Relaxed structures: MnFe2Si

The amount of In in MnFe2Si was varied, by putting it in place of one Fe atom in cells of 32, 16 and 8 atoms. In each cell the atoms and the lattice relaxed.

In substituting for Fe in MnFe2Si (Fm-3m), 6.25% In, spin-polarized, relaxed in PBEsol:
{"group": "F-43m", "cell": {"a": 11.168}, "sites": [["Fe", "4b", 0, 0, 0.5], ["Fe", "4c", 0.25, 0.25, 0.25], ["Fe", "4d", 0.25, 0.25, 0.75], ["Fe", "24f", 0, 0, 0.252], ["Fe", "24g", 0, 0.25, 0.25], ["In", "4a", 0, 0, 0], ["Mn", "16e", 0.1244, 0.1244, 0.6244], ["Mn", "16e", 0.1299, 0.1299, 0.1299], ["Si", "16e", 0.1245, 0.1245, 0.3755], ["Si", "16e", 0.1334, 0.1334, 0.8666]]}

In substituting for Fe in MnFe2Si (Fm-3m), 12.5% In, spin-polarized, relaxed in PBEsol:
{"group": "P-43m", "cell": {"a": 5.654}, "sites": [["Fe", "1b", 0.5, 0.5, 0.5], ["Fe", "3c", 0, 0.5, 0.5], ["Fe", "3d", 0, 0, 0.5], ["In", "1a", 0, 0, 0], ["Mn", "4e", 0.2585, 0.2585, 0.7415], ["Si", "4e", 0.2669, 0.2669, 0.2669]]}

In substituting for Fe in MnFe2Si (Fm-3m), 12.5% In, spin-polarized, relaxed in r2SCAN (doubtful):
{"group": "P-43m", "cell": {"a": 5.783}, "sites": [["Fe", "1b", 0.5, 0.5, 0.5], ["Fe", "3c", 0, 0.5, 0.5], ["Fe", "3d", 0, 0, 0.5], ["In", "1a", 0, 0, 0], ["Mn", "4e", 0.2612, 0.2612, 0.7388], ["Si", "4e", 0.2699, 0.2699, 0.2699]]}

In substituting for Fe in MnFe2Si (Fm-3m), 12.5% In, spin-polarized, relaxed in HSE06 (doubtful):
{"group": "P-43m", "cell": {"a": 5.928}, "sites": [["Fe", "1b", 0.5, 0.5, 0.5], ["Fe", "3c", 0, 0.5, 0.5], ["Fe", "3d", 0, 0, 0.5], ["In", "1a", 0, 0, 0], ["Mn", "4e", 0.2621, 0.2621, 0.7379], ["Si", "4e", 0.277, 0.277, 0.277]]}

In substituting for Fe in MnFe2Si (Fm-3m), 25% In, spin-polarized, relaxed in PBEsol:
8
Lattice="2.619 0 2.619 2.4842 0 -2.4842 0 7.7892 0" pbc="T T T"
Fe 1.264 2.591 -1.255
Fe 1.264 5.764 -1.255
Si 0.022 4.202 -0.013
Mn 0.022 7.499 -0.013
Mn 2.574 4.115 0.055
Si 2.574 7.188 0.055
In 1.331 1.789 1.297
Fe 1.331 5.678 1.297
